Monoclinic VPt4S3Se7 from first principles

The starting structure is that of PtSe2 (P-3m1), with 3/10 of the Se replaced by S and 1/5 of the Pt replaced by V in one ordered arrangement.

Our DFT code relaxed the cell in r2SCAN+D3(BJ), with our DFT code's soft PAW datasets, plane waves to 500 eV, Gaussian smearing of 0.1 eV. A copy was also relaxed with rVV10 (our DFT code).

Computing times, on virtual CPUs of a shared AMD EPYC server
Method | k-points | One run
r2SCAN+D3(BJ) (our DFT code) | 9×4×9 | 4.8 min on 16 CPUs
r2SCAN+D3(BJ) (VASP) | 9×4×9 | not given
rVV10 (our DFT code) | 9×4×9 | 2.5 min on 8 CPUs
r2SCAN (our DFT code) | 9×4×9 | 3.7 min on 4 CPUs
mBEEF (VASP) | 9×4×9 | not given
HSE06+D3(BJ) (our DFT code) | 5×3×5 | 2.5 min on 12 CPUs
One run is the wall time to compute the 15-atom cell from scratch, at fixed geometry with those k-points, plus any analysis of its bands, orbitals and charges, which differs between methods.

r2SCAN+D3(BJ) tends to overstate a metal's moments. The formation energy's elemental references include the S8 molecule. The density of states is a broadened average over interpolated bands, and can be 20% or more from the value at the Fermi level itself. The spins were started parallel, and another order may lie lower.

Property | r2SCAN+D3(BJ) | rVV10
Formation energy (eV/atom) | −0.513 | −0.407
Spin moment per atom (μB) | 0.10 | 0.09
Volume per atom (Å³) | 20.05 | 21.05
Density of states within 0.4 eV of E_F (states/eV per atom) | 0.26 | 0.33

It has no band gap in r2SCAN+D3(BJ), and the states at the Fermi level are mainly Se p and V d. Local-orbital PBEsol in the program CP2K has no result, as it didn't converge within the allowed steps.

The crystal is monoclinic (Cm). Its primitive cell in extended XYZ format, in Å:
15
Lattice="0 3.6388 0 -2.7138 0 7.7126 10.8552 -1.8194 -0.399" pbc="T T T"
S 5.715 1.819 7.402
S 2.407 1.819 5.98
S -0.269 1.819 1.627
V 5.422 1.819 2.903
Se 5.233 0 4.638
Se 5.68 0 1.139
Se 2.491 0 0.027
Se 2.916 1.819 2.739
Se 0.205 0 4.339
Se 7.966 1.819 2.926
Se 8.354 0 5.699
Pt 10.826 1.819 -0.327
Pt 8.199 0 1.24
Pt 2.695 0 4.431
Pt 0.004 1.819 6.033